Crystal record: NbAlCoNi (Pmmm)

This crystal was derived from NbRuCoNi (Pmmm; itself made from NbCo3 by substitution) by replacing Ru by Al.

How was it computed?
Structure relaxed by PBEsol in the program VASP. Relaxed separately: the machine-learned potential PET-OMat-S and PBE (GPAW).

Computing times, on virtual CPUs of a shared server
Method | k-points | One run
PBEsol (VASP) | 9×10×9 | not given
PBE (GPAW) | 9×10×9 | 97 s on 4 CPUs
PET-OMat-S | n/a | under 1 s on 1 CPU
One run is the wall time to compute the 4-atom cell from scratch, at fixed geometry with those k-points, plus any analysis of its bands, orbitals and charges, which differs between methods.

The cell's proportions changed by 58% as it relaxed. A machine-learned potential finds that this structure, once disturbed, distorts and gains at least 10 meV per atom. The density of states is a broadened average over interpolated bands, and can be 20% or more from the value at the Fermi level itself. The properties listed below are for a state with no moment on Co or Ni. The Fermi velocity is from interpolated bands, which at times puts it 10 to 20% too low.

Where are the atoms?
The crystal is orthorhombic (Pmmm). Its primitive cell in extended XYZ format, in Å:
4
Lattice="4.3734 0 0 0 4.2445 0 0 0 2.7687" pbc="T T T"
Co 0 2.122 1.384
Ni 2.187 0 1.384
Nb 0 0 0
Al 2.187 2.122 0

What does the calculation predict?
Property | Method and value
Formation energy (eV/atom) | PBEsol gives −0.326, PET-OMat-S gives −0.283, PBE gives −0.310
Volume per atom (Å³) | PBEsol gives 12.85, PET-OMat-S gives 13.39, PBE gives 13.32
Bulk modulus (GPa) | PET-OMat-S gives 176
Density of states at E_F (states/eV per atom) | PBEsol gives 0.78, PBE gives 0.82
Highest phonon at Γ (cm⁻¹) | PBEsol gives 317, PET-OMat-S gives 294
Mean Fermi velocity (10⁵ m/s) | PBEsol gives 3.4, PBE gives 3.3

It has no band gap in PBEsol, and the states at the Fermi level are mainly Co d, Nb d and Ni d.

What is known of its stability?
At 0 K, PBEsol finds it unstable, with imaginary vibration at the zone centre (down to 51i cm⁻¹).